Relaxed structures: CaTaNO2

In CaTaNO2, every Ta atom was replaced by V, Nb or Sb. Each began in the structure of CaTaNO2, and the atoms and the lattice relaxed within its symmetry.

CaTaNO2 (I4/mcm), relaxed in PBEsol (VASP):
{"group": "I4/mcm", "cell": {"a": 5.438, "c": 8.157}, "sites": [["Ca", "4b", 0, 0.5, 0.25], ["N", "4a", 0, 0, 0.25], ["O", "8h", 0.1753, 0.3247, 0.5], ["Ta", "4c", 0, 0, 0]]}

CaTaNO2 (I4/mcm), relaxed in WC (Quantum ESPRESSO):
{"group": "I4/mcm", "cell": {"a": 5.442, "c": 8.159}, "sites": [["Ca", "4b", 0, 0.5, 0.25], ["N", "4a", 0, 0, 0.25], ["O", "8h", 0.1747, 0.3253, 0.5], ["Ta", "4c", 0, 0, 0]]}

CaTaNO2 (I4/mcm), relaxed in GAM (VASP):
{"group": "I4/mcm", "cell": {"a": 5.537, "c": 8.158}, "sites": [["Ca", "4b", 0, 0.5, 0.25], ["N", "4a", 0, 0, 0.25], ["O", "8h", 0.1804, 0.3196, 0.5], ["Ta", "4c", 0, 0, 0]]}

CaTaNO2 (I4/mcm), relaxed in LAK (VASP):
{"group": "I4/mcm", "cell": {"a": 5.509, "c": 8.187}, "sites": [["Ca", "4b", 0, 0.5, 0.25], ["N", "4a", 0, 0, 0.25], ["O", "8h", 0.1785, 0.3215, 0.5], ["Ta", "4c", 0, 0, 0]]}

CaTaNO2 (I4/mcm), relaxed in sX-LDA (VASP):
{"group": "I4/mcm", "cell": {"a": 5.375, "c": 8.039}, "sites": [["Ca", "4b", 0, 0.5, 0.25], ["N", "4a", 0, 0, 0.25], ["O", "8h", 0.1767, 0.3233, 0.5], ["Ta", "4c", 0, 0, 0]]}

CaTaNO2 (I4/mcm), relaxed in LDA (SIESTA):
{"group": "I4/mcm", "cell": {"a": 5.369, "c": 8.098}, "sites": [["Ca", "4b", 0, 0.5, 0.25], ["N", "4a", 0, 0, 0.25], ["O", "8h", 0.1727, 0.3273, 0.5], ["Ta", "4c", 0, 0, 0]]}

CaVNO2 (I4/mcm), unstable to distortion according to a learned potential, relaxed in PBEsol (VASP):
{"group": "I4/mcm", "cell": {"a": 5.252, "c": 7.612}, "sites": [["Ca", "4b", 0, 0.5, 0.25], ["N", "4a", 0, 0, 0.25], ["O", "8h", 0.1928, 0.3072, 0.5], ["V", "4c", 0, 0, 0]]}

CaVNO2 (I4/mcm), unstable to distortion according to a learned potential, relaxed in GAM (VASP):
{"group": "I4/mcm", "cell": {"a": 5.395, "c": 7.639}, "sites": [["Ca", "4b", 0, 0.5, 0.25], ["N", "4a", 0, 0, 0.25], ["O", "8h", 0.1942, 0.3058, 0.5], ["V", "4c", 0, 0, 0]]}

CaVNO2 (I4/mcm), unstable to distortion according to a learned potential, relaxed in LDA (SIESTA):
{"group": "I4/mcm", "cell": {"a": 5.187, "c": 7.585}, "sites": [["Ca", "4b", 0, 0.5, 0.25], ["N", "4a", 0, 0, 0.25], ["O", "8h", 0.1897, 0.3103, 0.5], ["V", "4c", 0, 0, 0]]}

CaNbNO2 (I4/mcm), unstable to distortion according to a learned potential, relaxed in PBEsol (VASP):
{"group": "I4/mcm", "cell": {"a": 5.435, "c": 8.136}, "sites": [["Ca", "4b", 0, 0.5, 0.25], ["N", "4a", 0, 0, 0.25], ["Nb", "4c", 0, 0, 0], ["O", "8h", 0.1747, 0.3253, 0.5]]}

CaNbNO2 (I4/mcm), unstable to distortion according to a learned potential, relaxed in GAM (VASP):
{"group": "I4/mcm", "cell": {"a": 5.551, "c": 8.146}, "sites": [["Ca", "4b", 0, 0.5, 0.25], ["N", "4a", 0, 0, 0.25], ["Nb", "4c", 0, 0, 0], ["O", "8h", 0.1789, 0.3211, 0.5]]}

CaNbNO2 (I4/mcm), unstable to distortion according to a learned potential, relaxed in LDA (SIESTA):
{"group": "I4/mcm", "cell": {"a": 5.385, "c": 8.107}, "sites": [["Ca", "4b", 0, 0.5, 0.25], ["N", "4a", 0, 0, 0.25], ["Nb", "4c", 0, 0, 0], ["O", "8h", 0.171, 0.329, 0.5]]}

CaSbNO2 (I4/mcm), unstable to distortion according to a learned potential, relaxed in PBEsol (VASP):
{"group": "I4/mcm", "cell": {"a": 5.52, "c": 7.998}, "sites": [["Ca", "4b", 0, 0.5, 0.25], ["N", "4a", 0, 0, 0.25], ["O", "8h", 0.1755, 0.3245, 0.5], ["Sb", "4c", 0, 0, 0]]}

CaSbNO2 (I4/mcm), unstable to distortion according to a learned potential, relaxed in WC (Quantum ESPRESSO):
{"group": "I4/mcm", "cell": {"a": 5.538, "c": 8.0}, "sites": [["Ca", "4b", 0, 0.5, 0.25], ["N", "4a", 0, 0, 0.25], ["O", "8h", 0.1742, 0.3258, 0.5], ["Sb", "4c", 0, 0, 0]]}

CaSbNO2 (I4/mcm), unstable to distortion according to a learned potential, relaxed in GAM (VASP):
{"group": "I4/mcm", "cell": {"a": 5.615, "c": 7.92}, "sites": [["Ca", "4b", 0, 0.5, 0.25], ["N", "4a", 0, 0, 0.25], ["O", "8h", 0.1805, 0.3195, 0.5], ["Sb", "4c", 0, 0, 0]]}

CaSbNO2 (I4/mcm), unstable to distortion according to a learned potential, relaxed in LAK (VASP):
{"group": "I4/mcm", "cell": {"a": 5.539, "c": 7.995}, "sites": [["Ca", "4b", 0, 0.5, 0.25], ["N", "4a", 0, 0, 0.25], ["O", "8h", 0.1802, 0.3198, 0.5], ["Sb", "4c", 0, 0, 0]]}

CaSbNO2 (I4/mcm), unstable to distortion according to a learned potential, relaxed in sX-LDA (VASP):
{"group": "I4/mcm", "cell": {"a": 5.386, "c": 7.797}, "sites": [["Ca", "4b", 0, 0.5, 0.25], ["N", "4a", 0, 0, 0.25], ["O", "8h", 0.1807, 0.3193, 0.5], ["Sb", "4c", 0, 0, 0]]}

CaSbNO2 (I4/mcm), unstable to distortion according to a learned potential, relaxed in LDA (SIESTA):
{"group": "I4/mcm", "cell": {"a": 5.495, "c": 8.012}, "sites": [["Ca", "4b", 0, 0.5, 0.25], ["N", "4a", 0, 0, 0.25], ["O", "8h", 0.169, 0.331, 0.5], ["Sb", "4c", 0, 0, 0]]}

CaVNO2 (I4/mcm), held on the lattice of CaTaNO2, relaxed in r2SCAN (VASP):
{"group": "I4/mcm", "cell": {"a": 5.469, "c": 8.162}, "sites": [["Ca", "4b", 0, 0.5, 0.25], ["N", "4a", 0, 0, 0.25], ["O", "8h", 0.203, 0.297, 0.5], ["V", "4c", 0, 0, 0]]}

CaVNO2 (I4/mcm), held on the lattice of CaTaNO2, relaxed in PBEsol (VASP):
{"group": "I4/mcm", "cell": {"a": 5.438, "c": 8.157}, "sites": [["Ca", "4b", 0, 0.5, 0.25], ["N", "4a", 0, 0, 0.25], ["O", "8h", 0.2024, 0.2976, 0.5], ["V", "4c", 0, 0, 0]]}

CaVNO2 (I4/mcm), held on the lattice of CaTaNO2, relaxed in GAM (VASP):
{"group": "I4/mcm", "cell": {"a": 5.536, "c": 8.159}, "sites": [["Ca", "4b", 0, 0.5, 0.25], ["N", "4a", 0, 0, 0.25], ["O", "8h", 0.1987, 0.3013, 0.5], ["V", "4c", 0, 0, 0]]}

CaVNO2 (I4/mcm), held on the lattice of CaTaNO2, relaxed in LDA (SIESTA):
{"group": "I4/mcm", "cell": {"a": 5.369, "c": 8.098}, "sites": [["Ca", "4b", 0, 0.5, 0.25], ["N", "4a", 0, 0, 0.25], ["O", "8h", 0.1988, 0.3012, 0.5], ["V", "4c", 0, 0, 0]]}
